Computed properties of TaNb2W5 (Cmmm)

TaNb2W5 was derived from TaNb2W5 (I4/mmm) by rearranging the Nb and Ta atoms into a pattern of space group Cmmm.

How was it computed?
Structure relaxed by r2SCAN in the program VASP. Relaxed separately: the machine-learned potential PET-MAD-S 1.6.

Computing times, on virtual CPUs of a shared AMD EPYC server
Method | k-points | One run
r2SCAN (VASP) | 5×5×5 | not given
r2SCAN (GPAW) | 5×5×5 | 25 min on 8 CPUs
PET-MAD-S 1.6 | n/a | under 1 s on 1 CPU
One run is the wall time to compute the 16-atom cell from scratch, at fixed geometry with those k-points, plus any analysis of its bands, orbitals and charges, which differs between methods.

The density of states is a broadened average over interpolated bands, and can be 20% or more from the value at the Fermi level itself. The k-mesh alone can make changes of about 3% in the density of states, so its trend here is hardly resolved.

Where are the atoms?
The crystal is orthorhombic (Cmmm). Its primitive cell in POSCAR format:
TaNb2W5
1.0
4.5385 4.5385 0
4.5444 -4.5444 0
-2.2693 -2.2693 -6.431
Nb Ta W
4 2 10
Direct
0.2501 0.5 0.5003
0.7499 0.5 0.4997
0 0 0
0.5 0.5 0
0.7503 0 0.5005
0.2497 0 0.4995
0 0.5 0
0.5 0 0
0.1266 0.7497 0.7531
0.6265 0.2503 0.7531
0.3735 0.7497 0.2469
0.8734 0.2503 0.2469
0.6265 0.7497 0.7531
0.1266 0.2503 0.7531
0.8734 0.7497 0.2469
0.3735 0.2503 0.2469

What does the calculation predict?
Formation energy (eV/atom): r2SCAN gives −0.075, PET-MAD-S 1.6 gives −0.048
Volume per atom (Å³): r2SCAN gives 16.58, PET-MAD-S 1.6 gives 16.68
Bulk modulus (GPa): PET-MAD-S 1.6 gives 188
Density of states within 0.4 eV of E_F (states/eV per atom): r2SCAN gives 0.52

It has no band gap in r2SCAN.

What is known of its stability?
At 0 K, PET-MAD-S 1.6 finds no imaginary vibration in a supercell of 64 atoms.